Crystal record: Pt7Cu2 (P-31m)

The starting structure is a calculated one from the Alexandria database (agm003268342).

How was it computed?
Our DFT code relaxed the cell in r2SCAN, with our DFT code's soft PAW datasets, plane waves to 500 eV, Gaussian smearing of 0.1 eV. A copy was also relaxed with the hybrid HSE06 (our DFT code), PBEsol (our DFT code) and the hybrid HISS+SOC (our DFT code).

Computing times, on virtual CPUs of a shared AMD EPYC server
Method | k-points | One run
r2SCAN (our DFT code) | 8×8×5 | 44 s on 1 CPU
r2SCAN (GPAW) | 8×8×5 | not given
PBEsol (our DFT code) | 8×8×5 | 34 s on 1 CPU
r2SCAN+SOC (our DFT code) | 8×8×5 | 78 s on 2 CPUs
HSE06 (our DFT code) | 8×8×5 | 62 s on 8 CPUs
HISS+SOC (our DFT code) | 8×8×5 | 4.2 min on 16 CPUs
RPA@r2SCAN (VASP) | n/a | not given
One run is the wall time to compute the 9-atom cell from scratch, at fixed geometry with those k-points, plus any analysis of its bands, orbitals and charges, which differs between methods. The RPA's time for a cell covers about twenty starts of its program, on the primitive cell and several k-meshes, which count as one run.

HSE06 tends to make a metal's bands too wide and its moments too large, so a GGA is often nearer to measurement. HISS+SOC tends to make a metal's bands too wide and its moments too large, so a GGA is often nearer to measurement. HISS is a doubly range-separated hybrid on PBE, with exact exchange only at middle range. The density of states is a broadened average over interpolated bands, and can be 20% or more from the value at the Fermi level itself.

What does the calculation predict?
Property | Method and value
Formation energy (eV/atom) | r2SCAN gives −0.102, HSE06 gives −0.136, PBEsol gives −0.079
Volume per atom (Å³) | r2SCAN gives 14.57, HSE06 gives 14.52, PBEsol gives 14.33, HISS+SOC gives 14.38
Bulk modulus (GPa) | PBEsol gives 262
Density of states at E_F (states/eV per atom) | r2SCAN gives 1.02, HSE06 gives 0.70, PBEsol gives 1.12, HISS+SOC gives 0.60
Shear modulus (GPa) | PBEsol gives 87
Debye temperature from elasticity (K) | PBEsol gives 293
Highest phonon at Γ (cm⁻¹) | HSE06 gives 203, PBEsol gives 208

It has no band gap in r2SCAN, and the states at the Fermi level are mainly Pt d. It has none in HSE06 or HISS+SOC either.

What is known of its stability?
At 0 K, PBEsol finds no imaginary vibration at the zone centre. The RPA's numerical error is about 5 meV per atom in a crystal with a clear gap and 15 in one without, or at times three times that, so it doesn't resolve smaller differences. In RPA@r2SCAN (VASP), at the r2SCAN geometry, this crystal's formation energy from the elements is −0.092 eV/atom.

Where are the atoms?
data_Pt7Cu2
_symmetry_space_group_name_H-M 'P-31m'
_symmetry_Int_Tables_number 162
_cell_length_a 4.74
_cell_length_b 4.74
_cell_length_c 6.742
_cell_angle_alpha 90
_cell_angle_beta 90
_cell_angle_gamma 120
loop_
_atom_site_label
_atom_site_fract_x
_atom_site_fract_y
_atom_site_fract_z
Cu1 0.3333 0.6667 0
Pt1 0 0 0
Pt2 0 0.3351 0.3236